Relaxed structures: CuSnO2

Biaxial strain was applied to CuSnO2 in the (001) plane. Positive strain is tensile. Indices refer to the conventional cell of the ordered crystal (P4mm). The atoms and the rest of the lattice relaxed, so that the only stress is the imposed one.

CuSnO2 (P4mm), -1.5% biaxial strain in the (001) plane, relaxed in rev-vdW-DF2 (VASP):
{"group": "P4mm", "cell": {"a": 3.792, "c": 4.429}, "sites": [["Cu", "1b", 0.5, 0.5, 0.8663], ["O", "2c", 0, 0.5, 0.9531], ["Sn", "1a", 0, 0, 0.2276]]}

CuSnO2 (P4mm), +1.5% biaxial strain in the (001) plane, relaxed in rev-vdW-DF2 (VASP):
{"group": "P4mm", "cell": {"a": 3.907, "c": 4.07}, "sites": [["Cu", "1b", 0.5, 0.5, 0.8714], ["O", "2c", 0, 0.5, 0.9481], ["Sn", "1a", 0, 0, 0.2325]]}

CuSnO2 (P4mm), +3% biaxial strain in the (001) plane, relaxed in rev-vdW-DF2 (VASP):
{"group": "P4mm", "cell": {"a": 3.965, "c": 3.906}, "sites": [["Cu", "1b", 0.5, 0.5, 0.8753], ["O", "2c", 0, 0.5, 0.9457], ["Sn", "1a", 0, 0, 0.2334]]}

CuSnO2 (P4mm), +3% biaxial strain in the (001) plane, other dimensions held, relaxed in rev-vdW-DF2 (VASP):
{"group": "P4mm", "cell": {"a": 3.965, "c": 4.196}, "sites": [["Cu", "1b", 0.5, 0.5, 0.8818], ["O", "2c", 0, 0.5, 0.95], ["Sn", "1a", 0, 0, 0.2182]]}
